Relaxed structures: InGa4AlN6

Films of InGa4AlN6 with (010) faces were cut to different thicknesses. Each has the bulk's composition, and bare surfaces. Indices refer to the conventional cell of the ordered crystal (Cm). On the hexagonal axes of the simpler crystal in which Al and Ga aren't told apart, (010) is of the type {10-10}. The in-plane lattice was held at the bulk's, and all atoms relaxed.

InGa4AlN6 (Cm), relaxed in r2SCAN:
{"group": "Cm", "cell": {"a": 5.595, "b": 9.685, "c": 5.239, "beta": 90.06}, "sites": [["Al", "2a", 0.1736, 0.5, 0.5063], ["Ga", "4b", 0.1626, 0.1703, 0.5068], ["Ga", "4b", 0.3324, 0.3345, 0.0076], ["In", "2a", 0.3358, 0, 0.0099], ["N", "2a", 0.1942, 0.5, 0.1474], ["N", "2a", 0.3415, 0, 0.5957], ["N", "4b", 0.1533, 0.18, 0.1357], ["N", "4b", 0.3291, 0.3375, 0.6323]]}

InGa4AlN6 (Cm), relaxed in r2SCAN+D3(BJ)-ATM:
{"group": "Cm", "cell": {"a": 5.583, "b": 9.664, "c": 5.227, "beta": 90.06}, "sites": [["Al", "2a", 0.1736, 0.5, 0.5063], ["Ga", "4b", 0.1626, 0.1703, 0.5069], ["Ga", "4b", 0.3324, 0.3345, 0.0075], ["In", "2a", 0.3358, 0, 0.0099], ["N", "2a", 0.1942, 0.5, 0.1474], ["N", "2a", 0.3415, 0, 0.5956], ["N", "4b", 0.1533, 0.18, 0.1357], ["N", "4b", 0.3291, 0.3375, 0.6322]]}

The (010) surface of InGa4AlN6 (Cm), 4.9 Å film, relaxed in r2SCAN:
12
Lattice="5.2388 -0.0001 0 -0.0056 5.5949 0 0 0 16.515" pbc="T T F"
N 4.481 1.895 6.459
N 1.859 3.77 6.732
Ga 2.689 2.11 6.809
Ga 0.042 3.527 6.799
N 2.079 0.912 8.258
In 5.158 0.884 8.258
N 4.415 4.501 8.258
Al 2.525 4.668 8.258
Ga 2.689 2.11 9.706
Ga 0.042 3.527 9.716
N 1.859 3.77 9.783
N 4.481 1.895 10.056

The (010) surface of InGa4AlN6 (Cm), 4.9 Å film, relaxed in PBE:
12
Lattice="5.2962 0 0 -0.0055 5.6514 0 0 0 16.515" pbc="T T F"
N 4.532 1.91 6.43
N 1.881 3.813 6.71
Ga 2.723 2.136 6.799
Ga 0.046 3.558 6.789
N 2.096 0.914 8.258
In 5.213 0.896 8.258
N 4.457 4.553 8.258
Al 2.548 4.711 8.258
Ga 2.723 2.136 9.716
Ga 0.046 3.558 9.726
N 1.881 3.813 9.805
N 4.532 1.91 10.085

The (010) surface of InGa4AlN6 (Cm), 4.9 Å film, relaxed in r2SCAN+D3(BJ)-ATM:
12
Lattice="5.2256 -0.0006 0 -0.0062 5.5844 0 0 0 16.515" pbc="T T F"
N 4.472 1.887 6.455
N 1.856 3.766 6.73
Ga 2.681 2.104 6.807
Ga 0.04 3.522 6.797
N 2.074 0.911 8.258
In 5.144 0.883 8.258
N 4.403 4.491 8.258
Al 2.517 4.659 8.258
Ga 2.681 2.104 9.708
Ga 0.04 3.522 9.718
N 1.856 3.766 9.785
N 4.472 1.887 10.06

The (010) surface of InGa4AlN6 (Cm), 9.8 Å film, relaxed in r2SCAN:
24
Lattice="5.2388 -0.0001 0 -0.0056 5.5949 0 0 0 21.4066" pbc="T T F"
N 4.481 1.906 6.446
N 1.856 3.73 6.826
Ga 2.706 2.088 6.89
Ga 0.04 3.524 6.854
In 5.183 0.897 8.186
N 2.099 0.895 8.297
N 4.435 4.512 8.26
Al 2.555 4.652 8.276
Ga 2.575 1.913 9.947
Ga 5.188 3.74 9.908
N 1.917 3.779 9.877
N 4.526 1.932 9.99
N 4.523 4.73 11.416
Ga 5.191 0.943 11.499
N 1.919 0.982 11.53
Ga 2.573 4.71 11.46
N 4.438 1.715 13.146
Al 2.558 1.854 13.13
N 2.096 3.692 13.11
In 5.18 3.694 13.22
Ga 2.703 4.886 14.517
Ga 0.042 0.726 14.552
N 1.859 0.933 14.58
N 4.478 4.704 14.96

The (010) surface of InGa4AlN6 (Cm), 9.8 Å film, relaxed in PBE:
24
Lattice="5.2962 0 0 -0.0055 5.6514 0 0 0 21.4066" pbc="T T F"
N 4.532 1.922 6.395
Ga 0.045 3.554 6.823
N 1.879 3.772 6.785
Ga 2.742 2.115 6.857
In 5.241 0.906 8.157
N 4.479 4.563 8.234
N 2.117 0.899 8.269
Al 2.581 4.698 8.252
Ga 2.602 1.931 9.937
N 1.937 3.82 9.866
Ga 5.243 3.779 9.899
N 4.574 1.951 9.98
N 4.572 4.776 11.427
N 1.94 0.994 11.541
Ga 5.246 0.953 11.507
Ga 2.599 4.756 11.469
N 2.114 3.724 13.138
N 4.482 1.737 13.172
Al 2.584 1.872 13.155
In 5.238 3.732 13.249
Ga 2.739 4.94 14.549
Ga 0.048 0.728 14.583
N 1.882 0.946 14.622
N 4.53 4.748 15.012

The (010) surface of InGa4AlN6 (Cm), 9.8 Å film, relaxed in r2SCAN+D3(BJ)-ATM:
24
Lattice="5.2256 -0.0006 0 -0.0062 5.5844 0 0 0 21.4066" pbc="T T F"
N 4.471 1.899 6.447
N 1.853 3.726 6.827
Ga 2.698 2.083 6.893
Ga 0.038 3.518 6.857
In 5.169 0.895 8.191
N 2.094 0.894 8.302
N 4.424 4.502 8.264
Al 2.547 4.643 8.28
Ga 2.568 1.91 9.949
Ga 5.175 3.733 9.909
N 1.911 3.772 9.878
N 4.515 1.928 9.992
N 4.512 4.72 11.415
Ga 5.178 0.94 11.498
N 1.914 0.98 11.529
Ga 2.565 4.702 11.458
N 4.427 1.71 13.143
Al 2.55 1.851 13.126
N 2.091 3.686 13.105
In 5.166 3.687 13.215
Ga 2.695 4.875 14.513
Ga 0.041 0.726 14.55
N 1.856 0.934 14.579
N 4.468 4.691 14.959

The (010) surface of InGa4AlN6 (Cm), 14.7 Å film, relaxed in r2SCAN:
36
Lattice="5.2388 -0.0001 0 -0.0056 5.5949 0 0 0 26.2981" pbc="T T F"
N 4.478 1.897 6.468
Ga 2.707 2.081 6.925
Ga 0.038 3.516 6.868
N 1.855 3.721 6.858
In 5.184 0.892 8.21
N 2.1 0.887 8.336
N 4.435 4.508 8.27
Al 2.555 4.644 8.308
Ga 5.193 3.736 9.908
N 1.92 3.773 9.911
Ga 2.58 1.906 9.986
N 4.531 1.931 10.009
N 4.52 4.746 11.398
Ga 5.194 0.951 11.529
Ga 2.575 4.701 11.508
N 1.922 0.97 11.584
N 4.466 1.719 13.149
Al 2.584 1.843 13.149
N 2.114 3.698 13.149
In 5.183 3.729 13.149
N 1.922 0.97 14.714
Ga 5.194 0.951 14.769
Ga 2.575 4.701 14.79
N 4.52 4.746 14.9
Ga 2.58 1.906 16.312
N 4.531 1.931 16.289
Ga 5.193 3.736 16.39
N 1.92 3.773 16.387
N 2.1 0.887 17.962
N 4.435 4.508 18.028
Al 2.555 4.644 17.99
In 5.184 0.892 18.088
Ga 2.707 2.081 19.373
Ga 0.038 3.516 19.43
N 1.855 3.721 19.44
N 4.478 1.897 19.83

The (010) surface of InGa4AlN6 (Cm), 14.7 Å film, relaxed in PBE:
36
Lattice="5.2962 0 0 -0.0055 5.6514 0 0 0 26.2981" pbc="T T F"
N 4.531 1.913 6.392
Ga 0.044 3.546 6.813
N 1.879 3.763 6.792
Ga 2.743 2.107 6.868
In 5.242 0.902 8.157
N 4.48 4.559 8.219
N 2.119 0.892 8.285
Al 2.582 4.69 8.259
N 1.941 3.813 9.875
Ga 5.249 3.774 9.875
Ga 2.607 1.924 9.952
N 4.58 1.949 9.975
N 4.569 4.792 11.384
Ga 5.25 0.961 11.513
Ga 2.602 4.747 11.493
N 1.943 0.982 11.572
N 4.51 1.74 13.149
Al 2.611 1.863 13.149
N 2.132 3.732 13.149
In 5.241 3.765 13.149
N 1.943 0.982 14.726
Ga 5.25 0.961 14.785
Ga 2.602 4.747 14.805
N 4.569 4.792 14.914
Ga 2.607 1.924 16.346
N 4.58 1.949 16.323
N 1.941 3.813 16.423
Ga 5.249 3.774 16.423
N 2.119 0.892 18.014
Al 2.582 4.69 18.039
In 5.242 0.902 18.141
N 4.48 4.559 18.079
Ga 2.743 2.107 19.43
Ga 0.044 3.546 19.486
N 1.879 3.763 19.507
N 4.531 1.913 19.906

The (010) surface of InGa4AlN6 (Cm), 14.7 Å film, relaxed in r2SCAN+D3(BJ)-ATM:
36
Lattice="5.2256 -0.0006 0 -0.0062 5.5844 0 0 0 26.2981" pbc="T T F"
N 4.468 1.889 6.474
Ga 2.698 2.075 6.933
Ga 0.036 3.51 6.875
N 1.851 3.716 6.865
In 5.17 0.89 8.22
N 2.095 0.886 8.347
N 4.423 4.498 8.279
Al 2.547 4.635 8.317
Ga 5.179 3.729 9.914
N 1.915 3.765 9.917
Ga 2.573 1.903 9.993
N 4.519 1.927 10.016
N 4.509 4.737 11.402
Ga 5.181 0.948 11.532
Ga 2.568 4.692 11.512
N 1.918 0.968 11.588
N 4.455 1.715 13.149
Al 2.577 1.84 13.149
N 2.109 3.691 13.149
In 5.17 3.721 13.149
N 1.918 0.968 14.71
Ga 5.181 0.948 14.766
Ga 2.568 4.692 14.786
N 4.509 4.737 14.897
Ga 2.573 1.903 16.305
N 4.519 1.927 16.282
Ga 5.179 3.729 16.384
N 1.915 3.765 16.381
N 2.095 0.886 17.952
N 4.423 4.498 18.02
Al 2.547 4.635 17.981
In 5.17 0.89 18.078
Ga 2.698 2.075 19.365
Ga 0.036 3.51 19.423
N 1.851 3.716 19.434
N 4.468 1.889 19.824
